Mg6CdZnSe8 (C2/m)

Mg6CdZnSe8 was derived from Mg6SnZnO8 (C2/m; itself made from Mg3ZnO4 by substitution) by replacing O by Se, then replacing Sn by Cd.

The geometry is from PBE (VASP, 500 eV cutoff) under symmetry constraints. Single-point runs followed with the hybrid HSE06@PBE (GPAW). Values from the machine-learned potential MACE-MPA-0 follow a separate relaxation.

Computing times, on virtual CPUs of a shared server
Method | k-points | One run
PBE (VASP) | 4×4×4 | not given
SCAN (VASP) | 4×4×4 | not given
HSE06@PBE (GPAW) | 2×2×2 | 2.8 min on 4 CPUs
MACE-MPA-0 | n/a | under 1 s on 1 CPU
One run is the wall time to compute the 16-atom cell from scratch, at fixed geometry with those k-points, plus any analysis of its bands, orbitals and charges, which differs between methods.

The HSE06@PBE k-mesh misses a band edge, which was reached by a step of 0.08 eV along the PBE bands.

data_Mg6CdZnSe8
_symmetry_space_group_name_H-M 'C2/m'
_symmetry_Int_Tables_number 12
_cell_length_a 13.537
_cell_length_b 7.818
_cell_length_c 6.768
_cell_angle_alpha 90
_cell_angle_beta 109.66
_cell_angle_gamma 90
loop_
_atom_site_label
_atom_site_fract_x
_atom_site_fract_y
_atom_site_fract_z
Se1 0.1249 0 0.7532
Se2 0.1248 0.2405 0.2498
Se3 0.3726 0 0.258
Mg1 0.2515 0 0.509
Mg2 0 0.2488 0.5
Mg3 0.25 0.25 0
Zn1 0 0 0
Cd1 0 0.5 0

Mg has 6 Se at 2.73 to 2.78 Å; Zn has 6 Se at 2.71 to 2.75 Å; Cd has 6 Se at 2.81 to 2.84 Å.

Property | Method and value
Band gap (eV) | PBE gives 0.54, HSE06@PBE gives 1.33
Formation energy (eV/atom) | PBE gives −1.024, MACE-MPA-0 gives −1.033
Volume per atom (Å³) | PBE gives 21.08, MACE-MPA-0 gives 21.05
Bulk modulus (GPa) | MACE-MPA-0 gives 62
Harmonic-mean electron mass (m_e) | PBE gives 0.225

In PBE the gap is indirect; the valence edge is mainly Se p; the conduction edge is mainly Zn s, Cd s and Mg s.

At 0 K, MACE-MPA-0 finds no imaginary vibration in a supercell of 32 atoms.